Relaxed structures: Li5H4F

In Li5H4F, every Li atom was replaced by K or Cs. Each began in the structure of Li5H4F, and the atoms and the lattice relaxed within its symmetry.

Li5H4F (C2/m), relaxed in HSE06:
{"group": "C2/m", "cell": {"a": 9.397, "b": 2.827, "c": 6.939, "beta": 119.55}, "sites": [["F", "2c", 0, 0, 0.5], ["H", "4i", 0.1012, 0.5, 0.9026], ["H", "4i", 0.1983, 0, 0.2986], ["Li", "2a", 0, 0, 0], ["Li", "4i", 0.098, 0.5, 0.4007], ["Li", "4i", 0.2009, 0, 0.8002]]}

Li5H4F (C2/m), relaxed in HISS:
{"group": "C2/m", "cell": {"a": 9.389, "b": 2.824, "c": 6.933, "beta": 119.55}, "sites": [["F", "2c", 0, 0, 0.5], ["H", "4i", 0.1011, 0.5, 0.9021], ["H", "4i", 0.1986, 0, 0.299], ["Li", "2a", 0, 0, 0], ["Li", "4i", 0.098, 0.5, 0.4009], ["Li", "4i", 0.2005, 0, 0.7998]]}

K5H4F (C2/m), relaxed in PBEsol:
{"group": "C2/m", "cell": {"a": 12.971, "b": 3.908, "c": 9.584, "beta": 119.56}, "sites": [["F", "2c", 0, 0, 0.5], ["H", "4i", 0.1003, 0.5, 0.8976], ["H", "4i", 0.1999, 0, 0.3026], ["K", "2a", 0, 0, 0], ["K", "4i", 0.0958, 0.5, 0.4052], ["K", "4i", 0.1969, 0, 0.7935]]}

K5H4F (C2/m), relaxed in r2SCAN:
{"group": "C2/m", "cell": {"a": 13.066, "b": 3.939, "c": 9.654, "beta": 119.53}, "sites": [["F", "2c", 0, 0, 0.5], ["H", "4i", 0.1004, 0.5, 0.8974], ["H", "4i", 0.1997, 0, 0.303], ["K", "2a", 0, 0, 0], ["K", "4i", 0.0953, 0.5, 0.4058], ["K", "4i", 0.1966, 0, 0.7927]]}

K5H4F (C2/m), relaxed in HISS:
{"group": "C2/m", "cell": {"a": 13.064, "b": 3.935, "c": 9.653, "beta": 119.54}, "sites": [["F", "2c", 0, 0, 0.5], ["H", "4i", 0.1003, 0.5, 0.8976], ["H", "4i", 0.2, 0, 0.3025], ["K", "2a", 0, 0, 0], ["K", "4i", 0.0959, 0.5, 0.4052], ["K", "4i", 0.197, 0, 0.7937]]}

Cs5H4F (C2/m), relaxed in PBEsol:
{"group": "C2/m", "cell": {"a": 14.505, "b": 4.364, "c": 10.716, "beta": 119.58}, "sites": [["Cs", "2a", 0, 0, 0], ["Cs", "4i", 0.0951, 0.5, 0.4047], ["Cs", "4i", 0.1969, 0, 0.7926], ["F", "2c", 0, 0, 0.5], ["H", "4i", 0.1019, 0.5, 0.9001], ["H", "4i", 0.1985, 0, 0.3034]]}

Cs5H4F (C2/m), relaxed in r2SCAN:
{"group": "C2/m", "cell": {"a": 14.755, "b": 4.437, "c": 10.903, "beta": 119.6}, "sites": [["Cs", "2a", 0, 0, 0], ["Cs", "4i", 0.094, 0.5, 0.4057], ["Cs", "4i", 0.1963, 0, 0.791], ["F", "2c", 0, 0, 0.5], ["H", "4i", 0.1025, 0.5, 0.9001], ["H", "4i", 0.198, 0, 0.3042]]}

Cs5H4F (C2/m), relaxed in HISS:
{"group": "C2/m", "cell": {"a": 14.701, "b": 4.426, "c": 10.861, "beta": 119.55}, "sites": [["Cs", "2a", 0, 0, 0], ["Cs", "4i", 0.0952, 0.5, 0.405], ["Cs", "4i", 0.197, 0, 0.7929], ["F", "2c", 0, 0, 0.5], ["H", "4i", 0.1016, 0.5, 0.8996], ["H", "4i", 0.1987, 0, 0.3032]]}
